Relaxed structures: CsCu2Br3

In CsCu2Br3, every Br atom was replaced by Cl or I. Each began in the structure of CsCu2Br3, and the atoms and the lattice relaxed within its symmetry.

CsCu2Cl3 (Cmcm), unstable to distortion according to a learned potential, relaxed in PBE:
{"group": "Cmcm", "cell": {"a": 9.955, "b": 13.132, "c": 5.252}, "sites": [["Cl", "4c", 0, 0.0944, 0.75], ["Cl", "8g", 0.2199, 0.3811, 0.75], ["Cs", "4c", 0, 0.2926, 0.25], ["Cu", "8e", 0.1777, 0, 0]]}

CsCu2I3 (Cmcm), relaxed in PBE:
{"group": "Cmcm", "cell": {"a": 11.584, "b": 14.662, "c": 5.472}, "sites": [["Cs", "4c", 0, 0.3, 0.75], ["Cu", "8e", 0.1605, 0, 0], ["I", "4c", 0, 0.1009, 0.25], ["I", "8g", 0.2215, 0.3799, 0.25]]}

CsCu2Cl3 (Cmcm), held on the lattice of CsCu2Br3, relaxed in PBE:
{"group": "Cmcm", "cell": {"a": 10.663, "b": 13.725, "c": 5.33}, "sites": [["Cl", "4c", 0, 0.0882, 0.75], ["Cl", "8g", 0.2352, 0.3856, 0.75], ["Cs", "4c", 0, 0.278, 0.25], ["Cu", "8e", 0.1724, 0, 0]]}
